Relaxed structures: Sc4Ru2NiGa

One point defect at a time was put into Sc4Ru2NiGa: Sc-on-Ni antisite; Ga vacancy. The perfect cell has 32 atoms. Its lattice was held, and the atoms relaxed.

A neutral Sc-on-Ni antisite in Sc4Ru2NiGa (R-3m), 32-atom cell, relaxed in r2SCAN:
{"group": "R-3m", "cell": {"a": 9.092, "c": 22.331}, "sites": [["Ga", "3b", 0, 0, 0.5], ["Ga", "9d", 0, 0.5, 0.5], ["Ni", "9e", 0, 0.5, 0], ["Ru", "6c", 0, 0, 0.2497], ["Ru", "18h", 0.0056, 0.5028, 0.7497], ["Sc", "3a", 0, 0, 0], ["Sc", "6c", 0, 0, 0.1275], ["Sc", "6c", 0, 0, 0.3736], ["Sc", "18h", 0.0016, 0.5008, 0.1215], ["Sc", "18h", 0.0146, 0.5073, 0.3734]]}

A neutral Sc-on-Ni antisite in Sc4Ru2NiGa (R-3m), 32-atom cell, relaxed in PBEsol:
{"group": "R-3m", "cell": {"a": 9.018, "c": 22.145}, "sites": [["Ga", "3b", 0, 0, 0.5], ["Ga", "9d", 0, 0.5, 0.5], ["Ni", "9e", 0, 0.5, 0], ["Ru", "6c", 0, 0, 0.2496], ["Ru", "18h", 0.0058, 0.5029, 0.7497], ["Sc", "3a", 0, 0, 0], ["Sc", "6c", 0, 0, 0.1273], ["Sc", "6c", 0, 0, 0.3736], ["Sc", "18h", 0.0021, 0.501, 0.1214], ["Sc", "18h", 0.0144, 0.5072, 0.3733]]}

A neutral Ga vacancy in Sc4Ru2NiGa (R-3m), 32-atom cell, relaxed in r2SCAN (doubtful: the result may have an error that comes from the set-up or the analysis):
{"group": "R-3m", "cell": {"a": 9.092, "c": 22.331}, "sites": [["Ga", "9d", 0, 0.5, 0.5], ["Ni", "3a", 0, 0, 0], ["Ni", "9e", 0, 0.5, 0], ["Ru", "6c", 0, 0, 0.2488], ["Ru", "18h", 0.0045, 0.5023, 0.7495], ["Sc", "6c", 0, 0, 0.122], ["Sc", "6c", 0, 0, 0.3735], ["Sc", "18h", 0.0032, 0.5016, 0.3728], ["Sc", "18h", 0.0112, 0.5056, 0.1227]]}

A neutral Ga vacancy in Sc4Ru2NiGa (R-3m), 32-atom cell, relaxed in PBEsol (doubtful: the result may have an error that comes from the set-up or the analysis):
{"group": "R-3m", "cell": {"a": 9.018, "c": 22.145}, "sites": [["Ga", "9d", 0, 0.5, 0.5], ["Ni", "3a", 0, 0, 0], ["Ni", "9e", 0, 0.5, 0], ["Ru", "6c", 0, 0, 0.2486], ["Ru", "18h", 0.005, 0.5025, 0.7495], ["Sc", "6c", 0, 0, 0.1219], ["Sc", "6c", 0, 0, 0.3735], ["Sc", "18h", 0.0033, 0.5016, 0.3727], ["Sc", "18h", 0.0118, 0.5059, 0.1227]]}
